Crystal record: Sn3WO8 (Immm)

Sn3WO8 was built from SnO2 (P42/mnm) by replacing 25% of the Sn by W in an ordered pattern.

VASP relaxed the cell in PBEsol, with PBE PAW potentials (O, Sn_d, W_sv), a 520 eV cutoff, Gaussian smearing of 0.1 eV. A copy was also relaxed with the machine-learned potential PET-OMAD-S.

Computing times, on virtual CPUs of a shared server
Method | k-points | One run
PBEsol (VASP) | 7×7×7 | 3 min on 2 CPUs
LAK (VASP) | 7×7×7 | 6.4 min on 2 CPUs
PET-OMAD-S | n/a | under 1 s on 1 CPU
One run is the wall time to compute the 12-atom cell from scratch, at fixed geometry with those k-points, plus any analysis of its bands, orbitals and charges, which differs between methods.

The thermal expansion is from quasi-harmonic theory to first order, for the perfect crystal. Against 85 measured crystals, PBEsol's mean coefficient was typically 8% off in insulators and 12% in metals, mostly too low, and one time in ten a quarter off or more. The phonons were computed in supercells, with k-meshes of their own and a smearing of 0.3 eV. The learned potential's expansion is only a rough guide: typically 10% off PBEsol's, and at times a third or more. A metal's electrons add a small part, which the learned potential leaves out. The heat capacity is that of harmonic phonons and any free electrons at the static lattice, with the work of expansion. Against 97 measured crystals, PBEsol's heat capacity was typically 1.5% off, and one time in ten 5% or more.

The crystal is orthorhombic (Immm). Its primitive cell in POSCAR format:
Sn3WO8
1.0
4.7557 0.0034 3.2658
0.0034 4.7557 3.2658
-4.7557 -0.0034 3.2658
O W Sn
8 1 3
Direct
0.9555 0.7945 0.75
0.4442 0.8058 0.25
0.5445 0.2055 0.75
0.0558 0.1942 0.25
0.0141 0.3124 0.7017
0.4859 0.3124 0.1735
0.0141 0.6876 0.3265
0.4859 0.6876 0.7983
0.25 0.5 0.75
0.75 0.5 0.25
0.0044 0 0.0044
0.4956 0 0.4956

At 0 K, PBEsol finds no imaginary vibration at the zone centre.

Property | PBEsol | PET-OMAD-S
Formation energy (eV/atom) | −1.771 | n/a
Volume per atom (Å³) | 12.31 | 12.30
Mean linear thermal expansion coefficient at 300 K (10⁻⁶/K) | 8.82 | 13.16
Heat capacity at constant pressure at 300 K (J/(K·mol of atoms)) | 20.1 | 20.6

It has no band gap in PBEsol, and the states at the Fermi level are mainly W d and O p.